Relaxed structures: InGaAsSb

In InGaAsSb, every As atom was replaced by N or P. Each began in the structure of InGaAsSb, and the atoms and the lattice relaxed within its symmetry.

InGaPSb (Pmm2), relaxed in PBE (VASP):
{"group": "Pmm2", "cell": {"a": 4.275, "b": 4.313, "c": 12.191}, "sites": [["Ga", "1a", 0, 0, 0.4914], ["Ga", "1d", 0.5, 0.5, 0.2846], ["In", "1a", 0, 0, 0.0079], ["In", "1d", 0.5, 0.5, 0.7137], ["P", "1b", 0, 0.5, 0.3893], ["P", "1c", 0.5, 0, 0.594], ["Sb", "1b", 0, 0.5, 0.8624], ["Sb", "1c", 0.5, 0, 0.1566]]}

InGaPSb (Pmm2), held on the lattice of InGaAsSb, relaxed in PBE (VASP):
{"group": "Pmm2", "cell": {"a": 4.378, "b": 4.404, "c": 12.391}, "sites": [["Ga", "1a", 0, 0, 0.4918], ["Ga", "1d", 0.5, 0.5, 0.2837], ["In", "1a", 0, 0, 0.0078], ["In", "1d", 0.5, 0.5, 0.7146], ["P", "1b", 0, 0.5, 0.389], ["P", "1c", 0.5, 0, 0.5949], ["Sb", "1b", 0, 0.5, 0.8625], ["Sb", "1c", 0.5, 0, 0.1558]]}
